Relaxed structures: CoNi3Si8

A uniaxial stress strained CoNi3Si8 along [010]. Positive strain is tensile. The atoms and the rest of the lattice relaxed, so that the only stress is the imposed one.

CoNi3Si8 (Cmmm), +1.5% uniaxial strain along [010], relaxed in PBEsol (VASP):
{"group": "Cmmm", "cell": {"a": 7.54, "b": 10.828, "c": 3.775}, "sites": [["Co", "2d", 0, 0, 0.5], ["Ni", "2c", 0, 0.5, 0.5], ["Ni", "4e", 0.25, 0.25, 0], ["Si", "4i", 0, 0.1217, 0], ["Si", "4i", 0, 0.374, 0], ["Si", "8q", 0.2461, 0.1242, 0.5]]}

CoNi3Si8 (Cmmm), +3% uniaxial strain along [010], relaxed in PBEsol (VASP):
{"group": "Cmmm", "cell": {"a": 7.504, "b": 10.988, "c": 3.75}, "sites": [["Co", "2d", 0, 0, 0.5], ["Ni", "2c", 0, 0.5, 0.5], ["Ni", "4e", 0.25, 0.25, 0], ["Si", "4i", 0, 0.1218, 0], ["Si", "4i", 0, 0.3737, 0], ["Si", "8q", 0.2462, 0.1238, 0.5]]}

CoNi3Si8 (Cmmm), +4.5% uniaxial strain along [010], relaxed in PBEsol (VASP):
{"group": "Cmmm", "cell": {"a": 7.468, "b": 11.148, "c": 3.728}, "sites": [["Co", "2d", 0, 0, 0.5], ["Ni", "2c", 0, 0.5, 0.5], ["Ni", "4e", 0.25, 0.25, 0], ["Si", "4i", 0, 0.1217, 0], ["Si", "4i", 0, 0.3736, 0], ["Si", "8q", 0.2464, 0.1235, 0.5]]}

CoNi3Si8 (Cmmm), +4.5% uniaxial strain along [010], other dimensions held, relaxed in PBEsol (VASP):
{"group": "Cmmm", "cell": {"a": 7.58, "b": 11.148, "c": 3.796}, "sites": [["Co", "2d", 0, 0, 0.5], ["Ni", "2c", 0, 0.5, 0.5], ["Ni", "4e", 0.25, 0.25, 0], ["Si", "4i", 0, 0.1214, 0], ["Si", "4i", 0, 0.3738, 0], ["Si", "8q", 0.2461, 0.1238, 0.5]]}
